Relaxed structures: CdSe

In CdSe, one Cd atom in 16 was replaced by Mg, Ga or Sb. All runs used one cell of 32 atoms, in which the atoms and the lattice relaxed.

CdSe (F-43m), relaxed in MS0 (VASP):
{"group": "F-43m", "cell": {"a": 6.146}, "sites": [["Cd", "4a", 0, 0, 0], ["Se", "4c", 0.25, 0.25, 0.25]]}

CdSe (F-43m), relaxed in r2SCAN+SOC (our DFT code):
{"group": "F-43m", "cell": {"a": 6.132}, "sites": [["Cd", "4a", 0, 0, 0], ["Se", "4c", 0.25, 0.25, 0.25]]}

CdSe (F-43m), relaxed in r2SCAN0 (our DFT code):
{"group": "F-43m", "cell": {"a": 6.109}, "sites": [["Cd", "4a", 0, 0, 0], ["Se", "4c", 0.25, 0.25, 0.25]]}

Mg substituting for Cd in CdSe (F-43m), 1 in 16, relaxed in r2SCAN (our DFT code):
{"group": "I-43m", "cell": {"a": 12.243}, "sites": [["Cd", "6b", 0, 0, 0.5], ["Cd", "24g", 0.0005, 0.2491, 0.7509], ["Mg", "2a", 0, 0, 0], ["Se", "8c", 0.1217, 0.1217, 0.8783], ["Se", "24g", 0.1249, 0.3746, 0.6254]]}

Mg substituting for Cd in CdSe (F-43m), 1 in 16, relaxed in PBEsol (our DFT code):
{"group": "I-43m", "cell": {"a": 12.145}, "sites": [["Cd", "6b", 0, 0, 0.5], ["Cd", "24g", 0.0004, 0.2493, 0.7507], ["Mg", "2a", 0, 0, 0], ["Se", "8c", 0.1225, 0.1225, 0.8775], ["Se", "24g", 0.1249, 0.3747, 0.6253]]}

Mg substituting for Cd in CdSe (F-43m), 1 in 16, relaxed in MS0 (VASP):
{"group": "I-43m", "cell": {"a": 12.264}, "sites": [["Cd", "6b", 0, 0, 0.5], ["Cd", "24g", 0.0002, 0.2487, 0.7513], ["Mg", "2a", 0, 0, 0], ["Se", "8c", 0.1216, 0.1216, 0.8784], ["Se", "24g", 0.1247, 0.3745, 0.6255]]}

Mg substituting for Cd in CdSe (F-43m), 1 in 16, relaxed in r2SCAN+SOC (our DFT code):
{"group": "I-43m", "cell": {"a": 12.24}, "sites": [["Cd", "6b", 0, 0, 0.5], ["Cd", "24g", 0.0005, 0.2491, 0.7509], ["Mg", "2a", 0, 0, 0], ["Se", "8c", 0.1217, 0.1217, 0.8783], ["Se", "24g", 0.1249, 0.3746, 0.6254]]}

Mg substituting for Cd in CdSe (F-43m), 1 in 16, relaxed in r2SCAN0 (our DFT code):
{"group": "I-43m", "cell": {"a": 12.196}, "sites": [["Cd", "6b", 0, 0, 0.5], ["Cd", "24g", 0.0005, 0.2491, 0.7509], ["Mg", "2a", 0, 0, 0], ["Se", "8c", 0.1218, 0.1218, 0.8782], ["Se", "24g", 0.1249, 0.3746, 0.6254]]}

Mg substituting for Cd in CdSe (F-43m), 1 in 16, relaxed in HSE06 (our DFT code):
{"group": "I-43m", "cell": {"a": 12.264}, "sites": [["Cd", "6b", 0, 0, 0.5], ["Cd", "24g", 0.0004, 0.2491, 0.7509], ["Mg", "2a", 0, 0, 0], ["Se", "8c", 0.1218, 0.1218, 0.8782], ["Se", "24g", 0.1249, 0.3746, 0.6254]]}

Ga substituting for Cd in CdSe (F-43m), 1 in 16, relaxed in r2SCAN (our DFT code):
{"group": "I-43m", "cell": {"a": 12.26}, "sites": [["Cd", "6b", 0, 0, 0.5], ["Cd", "24g", 0.0017, 0.2488, 0.2488], ["Ga", "2a", 0, 0, 0], ["Se", "8c", 0.1168, 0.1168, 0.8832], ["Se", "24g", 0.1242, 0.3739, 0.6261]]}

Ga substituting for Cd in CdSe (F-43m), 1 in 16, relaxed in PBEsol (our DFT code):
{"group": "I-43m", "cell": {"a": 12.158}, "sites": [["Cd", "6b", 0, 0, 0.5], ["Cd", "24g", 0.0019, 0.2488, 0.2488], ["Ga", "2a", 0, 0, 0], ["Se", "8c", 0.1175, 0.1175, 0.8825], ["Se", "24g", 0.124, 0.3739, 0.6261]]}

Ga substituting for Cd in CdSe (F-43m), 1 in 16, relaxed in MS0 (VASP):
{"group": "I-43m", "cell": {"a": 12.278}, "sites": [["Cd", "6b", 0, 0, 0.5], ["Cd", "24g", 0.0021, 0.2488, 0.2488], ["Ga", "2a", 0, 0, 0], ["Se", "8c", 0.1171, 0.1171, 0.8829], ["Se", "24g", 0.124, 0.3738, 0.6262]]}

Ga substituting for Cd in CdSe (F-43m), 1 in 16, relaxed in r2SCAN+SOC (our DFT code):
{"group": "I-43m", "cell": {"a": 12.257}, "sites": [["Cd", "6b", 0, 0, 0.5], ["Cd", "24g", 0.0017, 0.2488, 0.2488], ["Ga", "2a", 0, 0, 0], ["Se", "8c", 0.1168, 0.1168, 0.8832], ["Se", "24g", 0.1242, 0.3739, 0.6261]]}

Ga substituting for Cd in CdSe (F-43m), 1 in 16, relaxed in HSE06 (our DFT code):
{"group": "I-43m", "cell": {"a": 12.283}, "sites": [["Cd", "6b", 0, 0, 0.5], ["Cd", "24g", 0.0014, 0.249, 0.249], ["Ga", "2a", 0, 0, 0], ["Se", "8c", 0.1177, 0.1177, 0.8823], ["Se", "24g", 0.1244, 0.3741, 0.6259]]}

Sb substituting for Cd in CdSe (F-43m), 1 in 16, relaxed in r2SCAN (our DFT code):
{"group": "I-43m", "cell": {"a": 12.364}, "sites": [["Cd", "6b", 0, 0, 0.5], ["Cd", "24g", 0.0025, 0.2534, 0.2534], ["Sb", "2a", 0, 0, 0], ["Se", "8c", 0.1311, 0.1311, 0.8689], ["Se", "24g", 0.1243, 0.1243, 0.3749]]}

Sb substituting for Cd in CdSe (F-43m), 1 in 16, relaxed in PBEsol (our DFT code):
{"group": "I-43m", "cell": {"a": 12.258}, "sites": [["Cd", "6b", 0, 0, 0.5], ["Cd", "24g", 0.0027, 0.2533, 0.2533], ["Sb", "2a", 0, 0, 0], ["Se", "8c", 0.1313, 0.1313, 0.8687], ["Se", "24g", 0.1244, 0.1244, 0.375]]}

Sb substituting for Cd in CdSe (F-43m), 1 in 16, relaxed in MS0 (VASP):
{"group": "I-43m", "cell": {"a": 12.384}, "sites": [["Cd", "6b", 0, 0, 0.5], ["Cd", "24g", 0.0027, 0.2533, 0.2533], ["Sb", "2a", 0, 0, 0], ["Se", "8c", 0.1308, 0.1308, 0.8692], ["Se", "24g", 0.1244, 0.1244, 0.375]]}

Sb substituting for Cd in CdSe (F-43m), 1 in 16, relaxed in r2SCAN+SOC (our DFT code):
{"group": "I-43m", "cell": {"a": 12.359}, "sites": [["Cd", "6b", 0, 0, 0.5], ["Cd", "24g", 0.0023, 0.2534, 0.2534], ["Sb", "2a", 0, 0, 0], ["Se", "8c", 0.1316, 0.1316, 0.8684], ["Se", "24g", 0.1242, 0.1242, 0.3748]]}

Sb substituting for Cd in CdSe (F-43m), 1 in 16, relaxed in HSE06 (our DFT code):
{"group": "I-43m", "cell": {"a": 12.382}, "sites": [["Cd", "6b", 0, 0, 0.5], ["Cd", "24g", 0.0024, 0.2532, 0.2532], ["Sb", "2a", 0, 0, 0], ["Se", "8c", 0.1308, 0.1308, 0.8692], ["Se", "24g", 0.1244, 0.1244, 0.3749]]}
